Relaxed structures: SrAsH

Films of SrAsH with (110) faces were cut to different thicknesses. Each has the bulk's composition, and bare surfaces. Indices refer to the conventional cell of the ordered crystal (P21/m). The in-plane lattice was held at the bulk's, and all atoms relaxed.

SrAsH (P21/m), relaxed in PBEsol:
{"group": "P2_1/m", "cell": {"a": 4.291, "b": 4.731, "c": 6.375, "beta": 97.87}, "sites": [["As", "2e", 0.2682, 0.25, 0.7607], ["H", "2e", 0.0502, 0.75, 0.3921], ["Sr", "2e", 0.2387, 0.25, 0.2546]]}

The (110) surface of SrAsH (P21/m), 6.3 Å film, relaxed in HSE06:
12
Lattice="6.4732 0.0112 0 -0.5873 6.4588 0 0 0 18.0587" pbc="T T F"
H 2.343 0.877 6.244
As 4.746 3.432 7.327
As 1.706 0.109 7.412
Sr 4.966 0.202 7.528
Sr 1.505 3.366 7.544
H 3.991 2.593 8.394
H 2.494 4.566 9.664
Sr 2.107 0.498 10.53
Sr 4.981 3.793 10.515
As 5.367 0.591 10.647
As 1.739 3.727 10.732
H 4.143 6.282 11.815

The (110) surface of SrAsH (P21/m), 6.3 Å film, relaxed in PBEsol:
12
Lattice="6.3744 0.0009 0 -0.5883 6.36 0 0 0 18.0587" pbc="T T F"
H 2.358 0.902 6.324
As 4.67 3.375 7.358
As 1.668 0.087 7.45
Sr 4.875 0.196 7.529
Sr 1.481 3.298 7.562
H 3.896 2.512 8.42
H 2.479 4.526 9.638
Sr 2.088 0.482 10.53
Sr 4.894 3.74 10.497
As 5.296 0.591 10.608
As 1.706 3.663 10.701
H 4.018 6.137 11.735

The (110) surface of SrAsH (P21/m), 6.3 Å film, relaxed in r2SCAN:
12
Lattice="6.4707 0.0211 0 -0.5771 6.4552 0 0 0 18.0587" pbc="T T F"
H 2.369 0.904 6.274
As 4.762 3.454 7.332
As 1.713 0.12 7.417
Sr 4.971 0.221 7.521
Sr 1.517 3.377 7.541
H 3.99 2.601 8.369
H 2.504 4.565 9.689
Sr 2.1 0.49 10.538
Sr 4.977 3.789 10.518
As 5.359 0.59 10.641
As 1.732 3.712 10.726
H 4.125 6.262 11.784

The (110) surface of SrAsH (P21/m), 9.5 Å film, relaxed in HSE06:
18
Lattice="6.4732 0.0112 0 -0.5873 6.4588 0 0 0 21.2202" pbc="T T F"
H 2.373 0.877 6.249
As 4.753 3.454 7.318
As 1.713 0.124 7.419
Sr 4.966 0.222 7.455
Sr 1.513 3.373 7.501
H 4.005 2.616 8.39
H 2.503 4.608 9.683
Sr 2.094 0.5 10.628
As 5.366 0.571 10.565
Sr 4.985 3.774 10.593
As 1.713 3.703 10.656
H 3.989 6.125 11.537
H 3.074 1.658 12.83
Sr 5.566 0.901 13.719
Sr 2.113 4.052 13.766
As 5.366 4.15 13.802
As 2.326 0.82 13.902
H 4.706 3.397 14.971

The (110) surface of SrAsH (P21/m), 9.5 Å film, relaxed in PBEsol:
18
Lattice="6.3744 0.0009 0 -0.5883 6.36 0 0 0 21.2202" pbc="T T F"
H 2.359 0.886 6.339
As 4.675 3.384 7.378
As 1.669 0.088 7.48
Sr 4.87 0.202 7.493
Sr 1.488 3.293 7.552
H 3.902 2.515 8.434
H 2.472 4.553 9.662
Sr 2.067 0.483 10.637
As 5.281 0.559 10.561
Sr 4.897 3.715 10.583
As 1.683 3.638 10.66
H 3.904 6.004 11.558
H 3.062 1.682 12.787
Sr 5.477 0.904 13.668
Sr 2.094 3.995 13.727
As 5.295 4.109 13.74
As 2.29 0.813 13.843
H 4.605 3.311 14.881

The (110) surface of SrAsH (P21/m), 9.5 Å film, relaxed in r2SCAN:
18
Lattice="6.4707 0.0211 0 -0.5771 6.4552 0 0 0 21.2202" pbc="T T F"
H 2.392 0.903 6.27
As 4.774 3.479 7.325
As 1.725 0.138 7.422
Sr 4.977 0.242 7.453
Sr 1.53 3.387 7.499
H 4.007 2.623 8.362
H 2.51 4.608 9.688
Sr 2.093 0.504 10.63
As 5.364 0.579 10.565
Sr 4.99 3.779 10.59
As 1.719 3.704 10.655
H 3.996 6.131 11.532
H 3.075 1.66 12.858
Sr 5.553 0.896 13.721
Sr 2.106 4.041 13.767
As 5.358 4.145 13.798
As 2.309 0.805 13.895
H 4.691 3.38 14.95

The (110) surface of SrAsH (P21/m), 12.6 Å film, relaxed in HSE06:
24
Lattice="6.4732 0.0112 0 -0.5873 6.4588 0 0 0 24.3817" pbc="T T F"
H 2.374 0.892 6.22
As 4.757 3.47 7.281
As 1.717 0.141 7.391
Sr 4.973 0.241 7.438
Sr 1.519 3.393 7.482
H 4.008 2.632 8.352
H 2.515 4.612 9.668
Sr 4.99 3.792 10.539
Sr 2.1 0.512 10.583
As 5.37 0.591 10.558
As 1.722 3.72 10.65
H 3.997 6.145 11.531
H 3.088 1.703 12.851
As 5.364 4.128 13.732
As 2.302 0.798 13.824
Sr 5.572 0.877 13.798
Sr 2.095 4.056 13.843
H 4.57 3.236 14.714
H 3.077 5.216 16.03
Sr 2.7 1.148 16.944
Sr 5.566 4.455 16.899
As 5.955 1.248 16.991
As 2.328 4.378 17.101
H 5.298 0.497 18.162

The (110) surface of SrAsH (P21/m), 12.6 Å film, relaxed in PBEsol:
24
Lattice="6.3744 0.0009 0 -0.5883 6.36 0 0 0 24.3817" pbc="T T F"
H 2.335 0.895 6.341
As 4.651 3.393 7.366
As 1.646 0.101 7.484
Sr 4.85 0.212 7.5
Sr 1.465 3.305 7.56
H 3.877 2.527 8.425
H 2.467 4.546 9.669
Sr 2.062 0.486 10.627
As 5.275 0.568 10.576
Sr 4.884 3.723 10.562
As 1.673 3.647 10.679
H 3.894 6.018 11.572
H 3.071 1.698 12.81
As 5.291 4.069 13.702
As 2.278 0.788 13.806
Sr 5.491 0.87 13.755
Sr 2.081 3.993 13.819
H 4.498 3.17 14.712
H 3.088 5.189 15.957
Sr 5.5 4.411 16.822
Sr 2.704 1.143 16.881
As 5.907 1.255 16.898
As 2.314 4.323 17.015
H 5.218 0.461 18.041

The (110) surface of SrAsH (P21/m), 12.6 Å film, relaxed in r2SCAN:
24
Lattice="6.4707 0.0211 0 -0.5771 6.4552 0 0 0 24.3817" pbc="T T F"
H 2.385 0.915 6.241
As 4.774 3.493 7.292
As 1.725 0.154 7.399
Sr 4.979 0.259 7.439
Sr 1.531 3.405 7.483
H 4.006 2.637 8.328
H 2.52 4.612 9.67
Sr 4.994 3.798 10.541
Sr 2.1 0.516 10.589
As 5.369 0.6 10.558
As 1.727 3.723 10.65
H 4.006 6.153 11.527
H 3.088 1.703 12.855
As 5.367 4.133 13.731
As 2.302 0.8 13.824
Sr 5.572 0.884 13.793
Sr 2.1 4.058 13.841
H 4.575 3.244 14.712
H 3.089 5.218 16.054
Sr 2.692 1.142 16.943
Sr 5.564 4.451 16.898
As 5.947 1.246 16.983
As 2.321 4.363 17.09
H 5.287 0.485 18.141

The (110) surface of SrAsH (P21/m), 15.8 Å film, relaxed in HSE06:
30
Lattice="6.4732 0.0112 0 -0.5873 6.4588 0 0 0 27.5433" pbc="T T F"
H 2.383 0.911 6.199
As 4.764 3.488 7.258
As 1.724 0.159 7.368
Sr 4.979 0.258 7.408
Sr 1.526 3.41 7.456
H 4.016 2.65 8.329
H 2.524 4.631 9.642
As 5.378 0.608 10.524
Sr 4.999 3.81 10.519
Sr 2.109 0.531 10.564
As 1.728 3.736 10.62
H 4.005 6.162 11.497
H 3.101 1.707 12.837
Sr 5.578 0.896 13.745
As 5.368 4.149 13.724
As 2.311 0.814 13.819
Sr 2.101 4.067 13.799
H 4.577 3.256 14.706
H 3.086 5.26 16.046
As 5.95 1.227 16.923
Sr 2.68 1.153 17.024
As 2.3 4.355 17.02
Sr 5.569 4.432 16.979
H 5.155 0.332 17.901
H 3.662 2.313 19.214
Sr 6.153 1.553 20.087
Sr 2.7 4.705 20.135
As 5.954 4.804 20.175
As 2.914 1.475 20.286
H 5.296 4.052 21.344

The (110) surface of SrAsH (P21/m), 15.8 Å film, relaxed in PBEsol:
30
Lattice="6.3744 0.0009 0 -0.5883 6.36 0 0 0 27.5433" pbc="T T F"
H 2.334 0.9 6.347
As 4.649 3.395 7.372
As 1.643 0.102 7.487
Sr 4.846 0.215 7.499
Sr 1.463 3.307 7.561
H 3.877 2.529 8.431
H 2.461 4.552 9.671
Sr 2.056 0.49 10.633
As 5.269 0.572 10.571
Sr 4.88 3.728 10.569
As 1.668 3.65 10.678
H 3.89 6.02 11.568
H 3.061 1.696 12.817
Sr 5.48 0.879 13.736
As 5.283 4.08 13.719
As 2.271 0.795 13.824
Sr 2.074 3.995 13.807
H 4.492 3.179 14.726
H 3.076 5.214 15.975
As 5.886 1.224 16.866
Sr 5.497 4.385 16.911
Sr 2.674 1.147 16.975
As 2.285 4.303 16.973
H 5.093 0.322 17.873
H 3.677 2.345 19.113
Sr 6.091 1.568 19.982
Sr 2.708 4.66 20.045
As 5.91 4.772 20.056
As 2.905 1.479 20.171
H 5.22 3.974 21.196

The (110) surface of SrAsH (P21/m), 15.8 Å film, relaxed in r2SCAN:
30
Lattice="6.4707 0.0211 0 -0.5771 6.4552 0 0 0 27.5433" pbc="T T F"
H 2.396 0.938 6.225
As 4.782 3.509 7.271
As 1.733 0.17 7.377
Sr 4.986 0.274 7.411
Sr 1.539 3.42 7.459
H 4.015 2.653 8.307
H 2.526 4.631 9.645
As 5.377 0.616 10.525
Sr 5.003 3.816 10.521
Sr 2.109 0.534 10.571
As 1.735 3.739 10.622
H 4.016 6.168 11.495
H 3.098 1.709 12.839
Sr 5.576 0.904 13.744
As 5.372 4.155 13.724
As 2.311 0.818 13.819
Sr 2.107 4.069 13.799
H 4.585 3.264 14.704
H 3.09 5.26 16.048
As 5.949 1.234 16.921
Sr 2.68 1.157 17.022
As 2.306 4.356 17.018
Sr 5.574 4.439 16.973
H 5.157 0.342 17.899
H 3.668 2.32 19.236
Sr 6.145 1.553 20.084
Sr 2.697 4.698 20.133
As 5.95 4.803 20.166
As 2.901 1.464 20.272
H 5.287 4.035 21.319
